Relaxed structures: Ti2IrRhCo2Al2

In Ti2IrRhCo2Al2, one Co atom in 8 (site 1 of 2) was replaced by Fe or Cu. All runs used one cell of 32 atoms, in which the atoms and the lattice relaxed.

Ti2IrRhCo2Al2 (P-4m2), spin-polarized, relaxed in PBEsol:
{"group": "P-4m2", "cell": {"a": 4.199, "c": 5.936}, "sites": [["Al", "2g", 0, 0.5, 0.7515], ["Co", "1a", 0, 0, 0], ["Co", "1c", 0.5, 0.5, 0.5], ["Ir", "1d", 0, 0, 0.5], ["Rh", "1b", 0.5, 0.5, 0], ["Ti", "2g", 0, 0.5, 0.2493]]}

Fe substituting for Co (site 1 of 2) in Ti2IrRhCo2Al2 (P-4m2), 1 in 8, spin-polarized, relaxed in PBEsol:
{"group": "I-4m2", "cell": {"a": 8.397, "c": 11.856}, "sites": [["Al", "8i", 0, 0.2498, 0.1242], ["Al", "8i", 0, 0.2503, 0.6245], ["Co", "2b", 0, 0, 0.5], ["Co", "4f", 0, 0.5, 0.0001], ["Co", "8h", 0.2497, 0.2503, 0.25], ["Fe", "2a", 0, 0, 0], ["Ir", "2c", 0, 0.5, 0.25], ["Ir", "2d", 0, 0.5, 0.75], ["Ir", "4e", 0, 0, 0.2502], ["Rh", "8g", 0.25, 0.25, 0.5], ["Ti", "8i", 0, 0.2486, 0.8761], ["Ti", "8i", 0, 0.2499, 0.3755]]}

Fe substituting for Co (site 1 of 2) in Ti2IrRhCo2Al2 (P-4m2), 1 in 8, spin-polarized, relaxed in r2SCAN:
{"group": "I-4m2", "cell": {"a": 8.455, "c": 11.944}, "sites": [["Al", "8i", 0, 0.2495, 0.1242], ["Al", "8i", 0, 0.2502, 0.6246], ["Co", "2b", 0, 0, 0.5], ["Co", "4f", 0, 0.5, 0.0002], ["Co", "8h", 0.2498, 0.2502, 0.25], ["Fe", "2a", 0, 0, 0], ["Ir", "2c", 0, 0.5, 0.25], ["Ir", "2d", 0, 0.5, 0.75], ["Ir", "4e", 0, 0, 0.2501], ["Rh", "8g", 0.2499, 0.2499, 0.5], ["Ti", "8i", 0, 0.2484, 0.8761], ["Ti", "8i", 0, 0.2496, 0.3753]]}

Cu substituting for Co (site 1 of 2) in Ti2IrRhCo2Al2 (P-4m2), 1 in 8, spin-polarized, relaxed in PBEsol:
{"group": "I-4m2", "cell": {"a": 8.415, "c": 11.893}, "sites": [["Al", "8i", 0, 0.2491, 0.6237], ["Al", "8i", 0, 0.2505, 0.1245], ["Co", "2b", 0, 0, 0.5], ["Co", "4f", 0, 0.5, 0.0001], ["Co", "8h", 0.2499, 0.2501, 0.25], ["Cu", "2a", 0, 0, 0], ["Ir", "2c", 0, 0.5, 0.25], ["Ir", "2d", 0, 0.5, 0.75], ["Ir", "4e", 0, 0, 0.2507], ["Rh", "8g", 0.2491, 0.2491, 0.5], ["Ti", "8i", 0, 0.2498, 0.3757], ["Ti", "8i", 0, 0.252, 0.8739]]}

Cu substituting for Co (site 1 of 2) in Ti2IrRhCo2Al2 (P-4m2), 1 in 8, spin-polarized, relaxed in r2SCAN (doubtful):
{"group": "I-4m2", "cell": {"a": 8.474, "c": 11.977}, "sites": [["Al", "8i", 0, 0.2494, 0.6241], ["Al", "8i", 0, 0.2508, 0.1247], ["Co", "2b", 0, 0, 0.5], ["Co", "4f", 0, 0.5, 0.5], ["Co", "8h", 0.25, 0.25, 0.75], ["Cu", "2a", 0, 0, 0], ["Ir", "2c", 0, 0.5, 0.25], ["Ir", "2d", 0, 0.5, 0.75], ["Ir", "4e", 0, 0, 0.2502], ["Rh", "8g", 0.2493, 0.2493, 0.5], ["Ti", "8i", 0, 0.2498, 0.3754], ["Ti", "8i", 0, 0.2517, 0.8742]]}
